Relaxed structures: InAlSn2O6

One point defect at a time was put into InAlSn2O6: In vacancy; In interstitial. The perfect cell has 40 atoms. Its lattice was held, and the atoms relaxed.

A neutral In vacancy in InAlSn2O6 (R3), 40-atom cell, relaxed in PBEsol (VASP):
{"group": "R3", "cell": {"a": 10.883, "c": 14.42}, "sites": [["Al", "3a", 0, 0, 0.3493], ["Al", "9b", 0.0182, 0.5122, 0.3548], ["In", "9b", 0.0139, 0.5071, 0.6517], ["O", "9b", 0.0022, 0.8337, 0.7513], ["O", "9b", 0.0059, 0.8428, 0.4087], ["O", "9b", 0.0121, 0.3374, 0.7395], ["O", "9b", 0.0365, 0.2137, 0.5884], ["O", "9b", 0.0387, 0.7009, 0.5959], ["O", "9b", 0.1454, 0.0176, 0.2556], ["O", "9b", 0.1704, 0.009, 0.8986], ["O", "9b", 0.1745, 0.6854, 0.7398], ["Sn", "3a", 0, 0, 0.1407], ["Sn", "3a", 0, 0, 0.8294], ["Sn", "9b", 0.0026, 0.4957, 0.1449], ["Sn", "9b", 0.1669, 0.8317, 0.2114]]}

A neutral In interstitial in InAlSn2O6 (R3), 40-atom cell, relaxed in PBEsol (VASP):
{"group": "R3", "cell": {"a": 10.883, "c": 14.42}, "sites": [["Al", "3a", 0, 0, 0.8175], ["Al", "9b", 0.0004, 0.5196, 0.8444], ["In", "3a", 0, 0, 0.0074], ["In", "3a", 0, 0, 0.2155], ["In", "9b", 0.1542, 0.3419, 0.4929], ["O", "9b", 0.0087, 0.8053, 0.5854], ["O", "9b", 0.0102, 0.3643, 0.9064], ["O", "9b", 0.0174, 0.8638, 0.8984], ["O", "9b", 0.0451, 0.6672, 0.0835], ["O", "9b", 0.0702, 0.1876, 0.0833], ["O", "9b", 0.1446, 0.0211, 0.7399], ["O", "9b", 0.1477, 0.6803, 0.8954], ["O", "9b", 0.1501, 0.4503, 0.093], ["Sn", "3a", 0, 0, 0.4121], ["Sn", "3a", 0, 0, 0.6107], ["Sn", "9b", 0.0153, 0.5281, 0.3808], ["Sn", "9b", 0.1583, 0.3365, 0.9763]]}
